Relaxed structures: Sc6AsS5

In Sc6AsS5, a fraction x of the Sc atoms was replaced by Y. Every composition used one cell of 12 atoms with 6 of these sites, and the atoms and the lattice relaxed.

Sc6AsS5 (C2/m), relaxed in PBEsol:
{"group": "C2/m", "cell": {"a": 6.362, "b": 11.008, "c": 6.363, "beta": 109.46}, "sites": [["As", "2a", 0, 0, 0], ["S", "2d", 0, 0.5, 0.5], ["S", "4g", 0, 0.3329, 0], ["S", "4h", 0, 0.1653, 0.5], ["Sc", "4i", 0.247, 0.5, 0.2541], ["Sc", "8j", 0.246, 0.3317, 0.745]]}

Sc6AsS5 (C2/m), relaxed in r2SCAN+SOC:
{"group": "C2/m", "cell": {"a": 6.439, "b": 11.144, "c": 6.44, "beta": 109.46}, "sites": [["As", "2a", 0, 0, 0], ["S", "2d", 0, 0.5, 0.5], ["S", "4g", 0, 0.3331, 0], ["S", "4h", 0, 0.1663, 0.5], ["Sc", "4i", 0.2484, 0.5, 0.253], ["Sc", "8j", 0.2475, 0.3325, 0.7469]]}

Sc6AsS5 (C2/m), relaxed in HSE06:
{"group": "C2/m", "cell": {"a": 6.415, "b": 11.097, "c": 6.409, "beta": 109.41}, "sites": [["As", "2a", 0, 0, 0], ["S", "2d", 0, 0.5, 0.5], ["S", "4g", 0, 0.3329, 0], ["S", "4h", 0, 0.1663, 0.5], ["Sc", "4i", 0.2486, 0.5, 0.2551], ["Sc", "8j", 0.2465, 0.3329, 0.7446]]}

Sc6AsS5 (C2/m), relaxed in HISS:
{"group": "C2/m", "cell": {"a": 6.407, "b": 11.084, "c": 6.4, "beta": 109.4}, "sites": [["As", "2a", 0, 0, 0], ["S", "2d", 0, 0.5, 0.5], ["S", "4g", 0, 0.3329, 0], ["S", "4h", 0, 0.1667, 0.5], ["Sc", "4i", 0.2489, 0.5, 0.2546], ["Sc", "8j", 0.247, 0.3333, 0.7453]]}

Y2Sc4AsS5 (P1), relaxed in PBEsol:
12
Lattice="3.2517 -5.6345 0.0041 3.2492 5.633 -0.0091 -2.1669 -0.0067 6.1307" pbc="T T T"
S 3.252 -1.883 0
As 0.095 -0.057 0.016
Y 4.303 0.036 1.544
Sc 1.099 -1.936 1.572
Sc 1.096 1.883 1.555
S 2.257 -3.719 3.082
S 2.08 -0.061 3.055
S 2.161 3.767 3.051
Sc 3.241 -1.862 4.572
Sc 0.024 0.002 4.562
Y 3.235 1.857 4.571
S 0.994 1.93 6.111

Y2Sc4AsS5 (P1), relaxed in r2SCAN+SOC:
12
Lattice="3.2925 -5.7034 0.0053 3.289 5.7014 -0.0079 -2.1915 -0.0065 6.2058" pbc="T T T"
S 3.293 -1.906 0.002
As 0.089 -0.053 0.011
Sc 1.106 -1.937 1.581
Y 4.364 0.028 1.563
Sc 1.108 1.889 1.563
S 2.282 -3.756 3.115
S 2.111 -0.059 3.101
S 2.188 3.802 3.088
Sc 3.292 -1.882 4.642
Sc 0.016 0.001 4.625
Y 3.28 1.879 4.635
S 1.017 1.947 6.192

Y2Sc4AsS5 (P1), relaxed in HSE06:
12
Lattice="3.2815 -5.6801 0.0064 3.2762 5.677 -0.0068 -2.1814 -0.0062 6.174" pbc="T T T"
S 3.281 -1.901 0.003
As 0.093 -0.057 0.013
Sc 1.098 -1.932 1.593
Y 4.345 0.034 1.563
Sc 1.113 1.872 1.571
S 2.281 -3.738 3.1
S 2.102 -0.065 3.087
S 2.178 3.788 3.072
Sc 3.285 -1.869 4.602
Sc 0.018 0.006 4.586
Y 3.267 1.864 4.605
S 1.009 1.945 6.159

Y2Sc4AsS5 (P1), relaxed in HISS:
12
Lattice="3.2792 -5.674 0.0075 3.2736 5.6708 -0.0064 -2.1784 -0.0065 6.1657" pbc="T T T"
S 3.279 -1.898 0.004
As 0.093 -0.056 0.012
Sc 1.096 -1.926 1.584
Y 4.344 0.034 1.562
Sc 1.111 1.866 1.563
S 2.282 -3.729 3.096
S 2.099 -0.067 3.086
S 2.177 3.78 3.068
Sc 3.285 -1.866 4.604
Sc 0.016 0.007 4.585
Y 3.267 1.86 4.602
S 1.01 1.941 6.152

Y3Sc3AsS5 (Cm), relaxed in PBEsol:
{"group": "Cm", "cell": {"a": 6.56, "b": 11.386, "c": 6.56, "beta": 109.31}, "sites": [["As", "2a", 0.0222, 0, 0.0088], ["S", "2a", 0.4805, 0, 0.493], ["S", "4b", 0.0065, 0.1659, 0.495], ["S", "4b", 0.4925, 0.1675, 0.0041], ["Sc", "2a", 0.2503, 0, 0.743], ["Sc", "4b", 0.2542, 0.1706, 0.2556], ["Y", "2a", 0.2463, 0.5, 0.2521], ["Y", "4b", 0.2471, 0.3349, 0.7467]]}

Y3Sc3AsS5 (Cm), relaxed in r2SCAN+SOC:
{"group": "Cm", "cell": {"a": 6.642, "b": 11.529, "c": 6.64, "beta": 109.27}, "sites": [["As", "2a", 0.4799, 0.5, 0.9928], ["S", "2a", 0.0178, 0.5, 0.5051], ["S", "4b", 0.0065, 0.3326, 0.9954], ["S", "4b", 0.4942, 0.3332, 0.5055], ["Sc", "2a", 0.251, 0.5, 0.2561], ["Sc", "4b", 0.247, 0.3318, 0.7459], ["Y", "2a", 0.2524, 0, 0.7481], ["Y", "4b", 0.2518, 0.1651, 0.2522]]}

Y3Sc3AsS5 (Cm), relaxed in HSE06:
{"group": "Cm", "cell": {"a": 6.617, "b": 11.478, "c": 6.609, "beta": 109.24}, "sites": [["As", "2a", 0.4785, 0.5, 0.9922], ["S", "2a", 0.0185, 0.5, 0.5054], ["S", "4b", 0.0071, 0.3324, 0.9953], ["S", "4b", 0.4939, 0.3332, 0.5059], ["Sc", "2a", 0.2522, 0.5, 0.2589], ["Sc", "4b", 0.2457, 0.3318, 0.7434], ["Y", "2a", 0.2528, 0, 0.7473], ["Y", "4b", 0.2523, 0.1647, 0.2535]]}

Y3Sc3AsS5 (Cm), relaxed in HISS:
{"group": "Cm", "cell": {"a": 6.614, "b": 11.466, "c": 6.601, "beta": 109.21}, "sites": [["As", "2a", 0.4788, 0.5, 0.9925], ["S", "2a", 0.0187, 0.5, 0.505], ["S", "4b", 0.0069, 0.3324, 0.995], ["S", "4b", 0.4939, 0.3328, 0.5062], ["Sc", "2a", 0.2522, 0.5, 0.258], ["Sc", "4b", 0.2463, 0.3324, 0.7443], ["Y", "2a", 0.2523, 0, 0.7473], ["Y", "4b", 0.2519, 0.1646, 0.2531]]}

Y5ScAsS5 (P1), relaxed in PBEsol:
12
Lattice="3.3481 -5.79 -0.0112 3.3486 5.7903 0.0049 -2.2332 0.0086 6.3104" pbc="T T T"
S 3.291 -1.935 0.016
As 0.032 -0.053 0.04
S 3.377 1.983 0.04
Sc 1.124 -1.936 1.601
Y 4.436 0 1.591
Y 1.131 1.954 1.604
S 2.196 -3.819 3.101
S 2.205 -0.046 3.114
S 2.292 3.882 3.137
Y 3.336 -1.944 4.698
Y 0.026 0.039 4.707
Y 3.336 1.917 4.714

Y5ScAsS5 (P1), relaxed in r2SCAN+SOC:
12
Lattice="3.389 -5.8615 -0.0101 3.3908 5.8626 0.0052 -2.2596 0.008 6.3881" pbc="T T T"
S 3.337 -1.959 0.019
As 0.03 -0.049 0.036
S 3.417 2.002 0.039
Sc 1.131 -1.944 1.61
Y 4.501 0 1.609
Y 1.142 1.967 1.617
S 2.225 -3.86 3.143
S 2.236 -0.044 3.157
S 2.318 3.92 3.175
Y 3.385 -1.96 4.765
Y 0.019 0.031 4.769
Y 3.381 1.938 4.781

Y5ScAsS5 (P1), relaxed in HSE06:
12
Lattice="3.3768 -5.8376 -0.0099 3.38 5.8394 0.0057 -2.2513 0.0079 6.3585" pbc="T T T"
S 3.321 -1.952 0.02
As 0.031 -0.052 0.038
S 3.408 2 0.043
Sc 1.126 -1.934 1.616
Y 4.483 0.001 1.606
Y 1.141 1.958 1.617
S 2.214 -3.841 3.125
S 2.227 -0.049 3.14
S 2.316 3.907 3.159
Y 3.375 -1.954 4.733
Y 0.022 0.037 4.741
Y 3.367 1.925 4.752

Y5ScAsS5 (P1), relaxed in HISS:
12
Lattice="3.3744 -5.8333 -0.0097 3.3784 5.8357 0.0057 -2.2497 0.0076 6.3533" pbc="T T T"
S 3.319 -1.95 0.021
As 0.031 -0.052 0.038
S 3.406 1.998 0.044
Sc 1.123 -1.93 1.607
Y 4.484 0.002 1.604
Y 1.139 1.954 1.614
S 2.211 -3.834 3.122
S 2.226 -0.05 3.138
S 2.317 3.901 3.156
Y 3.375 -1.951 4.734
Y 0.019 0.036 4.74
Y 3.367 1.922 4.752

Y6AsS5 (C2/m), relaxed in PBEsol:
{"group": "C2/m", "cell": {"a": 6.753, "b": 11.675, "c": 6.751, "beta": 109.4}, "sites": [["As", "2a", 0, 0, 0], ["S", "2d", 0, 0.5, 0.5], ["S", "4g", 0, 0.3329, 0], ["S", "4h", 0, 0.1652, 0.5], ["Y", "4i", 0.2474, 0.5, 0.2532], ["Y", "8j", 0.2468, 0.332, 0.7461]]}

Y6AsS5 (C2/m), relaxed in r2SCAN+SOC:
{"group": "C2/m", "cell": {"a": 6.838, "b": 11.822, "c": 6.832, "beta": 109.4}, "sites": [["As", "2a", 0, 0, 0], ["S", "2d", 0, 0.5, 0.5], ["S", "4g", 0, 0.333, 0], ["S", "4h", 0, 0.166, 0.5], ["Y", "4i", 0.2486, 0.5, 0.2526], ["Y", "8j", 0.2479, 0.3327, 0.7473]]}

Y6AsS5 (C2/m), relaxed in HSE06:
{"group": "C2/m", "cell": {"a": 6.814, "b": 11.778, "c": 6.804, "beta": 109.41}, "sites": [["As", "2a", 0, 0, 0], ["S", "2d", 0, 0.5, 0.5], ["S", "4g", 0, 0.3329, 0], ["S", "4h", 0, 0.1659, 0.5], ["Y", "4i", 0.2487, 0.5, 0.2534], ["Y", "8j", 0.2474, 0.3327, 0.7461]]}

Y6AsS5 (C2/m), relaxed in HISS:
{"group": "C2/m", "cell": {"a": 6.81, "b": 11.771, "c": 6.799, "beta": 109.41}, "sites": [["As", "2a", 0, 0, 0], ["S", "2d", 0, 0.5, 0.5], ["S", "4g", 0, 0.333, 0], ["S", "4h", 0, 0.1662, 0.5], ["Y", "4i", 0.249, 0.5, 0.2531], ["Y", "8j", 0.2478, 0.3328, 0.7466]]}
